Relaxed structures: KNbO3

In KNbO3, every K atom was replaced by Na or Rb. Each began in the structure of KNbO3, and the atoms and the lattice relaxed within its symmetry.

NaNbO3 (Amm2), unstable to distortion according to a learned potential, relaxed in PBEsol (VASP):
{"group": "Amm2", "cell": {"a": 3.912, "b": 5.595, "c": 5.644}, "sites": [["Na", "2b", 0.5, 0, 0.5154], ["Nb", "2a", 0, 0, 0.9951], ["O", "2b", 0.5, 0, 0.9554], ["O", "4d", 0, 0.2468, 0.713]]}

NaNbO3 (Amm2), unstable to distortion according to a learned potential, relaxed in AM05 (SIESTA):
{"group": "Amm2", "cell": {"a": 3.923, "b": 5.605, "c": 5.661}, "sites": [["Na", "2b", 0.5, 0, 0.5136], ["Nb", "2a", 0, 0, 0.9956], ["O", "2b", 0.5, 0, 0.9562], ["O", "4d", 0, 0.2467, 0.7133]]}

RbNbO3 (Amm2), relaxed in PBEsol (VASP):
{"group": "Amm2", "cell": {"a": 3.985, "b": 5.793, "c": 5.82}, "sites": [["Nb", "2a", 0, 0, 0.0055], ["O", "2b", 0.5, 0, 0.9669], ["O", "4d", 0, 0.243, 0.2165], ["Rb", "2b", 0.5, 0, 0.4865]]}

RbNbO3 (Amm2), relaxed in AM05 (SIESTA):
{"group": "Amm2", "cell": {"a": 3.992, "b": 5.804, "c": 5.836}, "sites": [["Nb", "2a", 0, 0, 0.0058], ["O", "2b", 0.5, 0, 0.9667], ["O", "4d", 0, 0.2431, 0.2165], ["Rb", "2b", 0.5, 0, 0.4864]]}

RbNbO3 (Pm), held on the lattice of KNbO3, relaxed in PBEsol (VASP):
{"group": "Pm", "cell": {"a": 4.023, "b": 3.963, "c": 4.024, "beta": 90.17}, "sites": [["Nb", "1a", 0.9987, 0, 0.001], ["O", "1a", 0.4675, 0, 0.0273], ["O", "1a", 0.9728, 0, 0.5327], ["O", "1b", 0.9695, 0.5, 0.0307], ["Rb", "1b", 0.4835, 0.5, 0.5164]]}

RbNbO3 (started in Pm), held on the lattice of KNbO3, relaxed in AM05 (SIESTA):
{"group": "Amm2", "cell": {"a": 3.969, "b": 5.689, "c": 5.707}, "sites": [["Nb", "2a", 0, 0, 0.9988], ["O", "2b", 0.5, 0, 0.9694], ["O", "4d", 0, 0.2477, 0.2204], ["Rb", "2b", 0.5, 0, 0.4831]]}
